Relaxed structures: Mg2TiGeO6

Biaxial strain was applied to Mg2TiGeO6 in the (0001) plane. Positive strain is tensile. Indices refer to the conventional cell of the ordered crystal (R3). The atoms and the rest of the lattice relaxed, so that the only stress is the imposed one.

Mg2TiGeO6 (R3), -1% biaxial strain in the (0001) plane, relaxed in LDA (VASP):
{"group": "R3", "cell": {"a": 4.923, "c": 13.708}, "sites": [["Ge", "3a", 0, 0, 0.1492], ["Mg", "3a", 0, 0, 0.3575], ["Mg", "3a", 0, 0, 0.6463], ["O", "9b", 0.014, 0.6398, 0.4199], ["O", "9b", 0.041, 0.3614, 0.9113], ["Ti", "3a", 0, 0, 0.8534]]}

Mg2TiGeO6 (R3), -2% biaxial strain in the (0001) plane, relaxed in LDA (VASP):
{"group": "R3", "cell": {"a": 4.874, "c": 13.81}, "sites": [["Ge", "3a", 0, 0, 0.8505], ["Mg", "3a", 0, 0, 0.3527], ["Mg", "3a", 0, 0, 0.6435], ["O", "9b", 0.0115, 0.3053, 0.7554], ["O", "9b", 0.0397, 0.6924, 0.9134], ["Ti", "3a", 0, 0, 0.1471]]}

Mg2TiGeO6 (R3), -3% biaxial strain in the (0001) plane, relaxed in LDA (VASP):
{"group": "R3", "cell": {"a": 4.824, "c": 13.915}, "sites": [["Ge", "3a", 0, 0, 0.8502], ["Mg", "3a", 0, 0, 0.3516], ["Mg", "3a", 0, 0, 0.6445], ["O", "9b", 0.01, 0.3053, 0.7554], ["O", "9b", 0.0382, 0.6911, 0.9133], ["Ti", "3a", 0, 0, 0.1477]]}

Mg2TiGeO6 (R3), -3% biaxial strain in the (0001) plane, other dimensions held, relaxed in LDA (VASP):
{"group": "R3", "cell": {"a": 4.824, "c": 13.61}, "sites": [["Ge", "3a", 0, 0, 0.8508], ["Mg", "3a", 0, 0, 0.3522], ["Mg", "3a", 0, 0, 0.6437], ["O", "9b", 0.009, 0.3042, 0.7549], ["O", "9b", 0.0387, 0.6911, 0.914], ["Ti", "3a", 0, 0, 0.1466]]}
